Crystal record: Tl2NiGaF7 (Imma)

The starting structure is that of Na2NiGaF7 (Imma), with Na replaced by Tl.

VASP relaxed the atoms and the lattice in PBE+U, with PBE PAW potentials (F, Ni_pv, Ga_d, Tl_d), a 520 eV cutoff, Gaussian smearing of 0.05 eV, U = 6.2 eV on Ni d and 4×4×4 k-points along the computed cell's own vectors. r2SCAN was run once at that geometry, with no U, from the same starting spins. The spins are collinear and spin–orbit coupling is left out, so no moment has an orbital part. An atom's moment is the part within a sphere round it, so the atoms' moments needn't add up to the cell's. In a test, such moments on V to Ni lay typically 0.2 to 0.4 μB from measured ordered moments. In a test, a search of spin orders like the one below ended with antiparallel spins for three in four known antiferromagnets, and with parallel ones for seven in eight ferromagnets.

Computing times, on virtual CPUs of a shared Intel Xeon server
Method | k-points | Work | Runs | Total CPU time
PBE+U (VASP) | 4×4×4 | 1 cell of 22 atoms, relaxed | 5 | 4.3 h
r2SCAN (VASP) | 4×4×4 | 1 cell of 22 atoms, fixed geometry | 1 | 2.4 h
A total includes any relaxation, mostly from another method's geometry, and further runs for band edges, spin states, other properties or references, whose cells and meshes can differ.

The PBE+U formation energy is against the pure elements, each relaxed by the same method but with no U on Ni. It includes the fitted corrections of Wang et al. (2021) that the Materials Project uses: −0.462 eV for each F and −2.541 eV for each Ni. In a test on known compounds, such values lay typically 0.05 eV per atom from measured enthalpies, and over 0.18 in one case of ten. It doesn't show whether the crystal is stable against other compounds.

The crystal is orthorhombic (Imma). Its 22-atom cell in extended XYZ format, in Å:
22
Lattice="-3.8672 5.3614 4.1702 3.8672 -5.3614 4.1702 3.8672 5.3614 -4.1702" pbc="T T T"
F 3.867 -2.681 2.807
F 0 4.469 2.52
F 2.467 1.23 -0.661
F 1.4 1.23 4.831
F 0 0.893 2.52
F 1.4 -1.23 3.509
F 5.267 1.23 -0.661
F 2.467 6.592 0.661
F 0 8.042 1.363
F -1.4 4.131 4.831
F 3.867 0.893 1.651
F 1.4 4.131 4.831
F 2.467 4.131 -0.661
F 3.867 4.469 1.651
Ni 1.934 2.681 -2.085
Ni 1.934 -2.681 2.085
Ga 3.867 0 0
Ga 0 0 4.17
Tl -1.934 2.681 2.085
Tl 0 0 0
Tl 1.934 2.681 2.085
Tl 0 5.361 0

Spin moments in μB, in the same order of atoms:
PBE+U: 0.00 0.00 0.02 0.02 0.00 −0.02 −0.02 −0.02 0.00 −0.02 0.00 0.02 0.02 0.00 1.85 −1.85 0.00 0.00 0.00 0.00 0.00 0.00
r2SCAN: 0.00 0.00 0.02 0.02 0.00 −0.02 −0.02 −0.02 0.00 −0.02 0.00 0.02 0.02 0.00 1.78 −1.78 0.00 0.00 0.00 0.00 0.00 0.00

Net spin moment of the 22-atom cell: PBE+U gives 0.00 μB, r2SCAN gives 0.00 μB
Formation energy: PBE+U gives −2.467 eV/atom
Volume: PBE+U gives 15.72 Å³ per atom

In PBE+U the state given has antiparallel spins that cancel, and a gap at the computed k-points. Its spins started with sizes of 3 μB on Ni. The crystal was first relaxed from a start with parallel spins, and one other pattern of signs was then tried at that geometry. That lay 6 meV per atom of Ni below the first state, so it was relaxed in its turn and is the one given. The first had parallel spins, with a net moment of 4.00 μB for this cell. So small a difference leaves the true order open. The relaxation kept the symmetry of the atoms and their starting spins. Any distortions of under 0.02 Å were then averaged out.